ZrTiSiGe (P21/m)

The starting structure is that of TiSi (Pmm2), with 1/2 of the Si replaced by Ge and 1/2 of the Ti replaced by Zr in one ordered arrangement.

Method
The geometry is from PBEsol (Quantum ESPRESSO, 40 Ry cutoff) under symmetry constraints. Values from the machine-learned potential PET-MAD-S 1.6 follow a separate relaxation.

Computing times, on virtual CPUs of a shared server
Method | k-points | One run
PBEsol (Quantum ESPRESSO) | 8×11×6 | 5.2 min on 8 CPUs
PET-MAD-S 1.6 | n/a | under 1 s on 1 CPU
One run is the wall time to compute the 8-atom cell from scratch, at fixed geometry with those k-points, plus any analysis of its bands, orbitals and charges, which differs between methods.

The density of states is a broadened average over interpolated bands, and can be 20% or more from the value at the Fermi level itself.

Properties
Method | Formation energy (eV/atom) | Volume per atom (Å³) | Bulk modulus (GPa) | Density of states at E_F (states/eV per atom)
PBEsol | −0.841 | 16.42 | n/a | 0.36
PET-MAD-S 1.6 | −0.801 | 16.84 | 126 | n/a

It has no band gap in PBEsol, and the states at the Fermi level are mainly Ti d and Zr d.

Stability
At 0 K, PET-MAD-S 1.6 finds no imaginary vibration in a supercell of 32 atoms.

Structure
{"space_group": "P21/m (No. 11)", "abc_angstrom": [5.201, 3.703, 7.291], "angles": [90, 110.69, 90], "sites": [["Si", "2e", 0.381, 0.25, 0.7215], ["Ti", "2e", 0.2957, 0.25, 0.0762], ["Ge", "2e", 0.8748, 0.25, 0.1913], ["Zr", "2e", 0.2211, 0.75, 0.4303]]}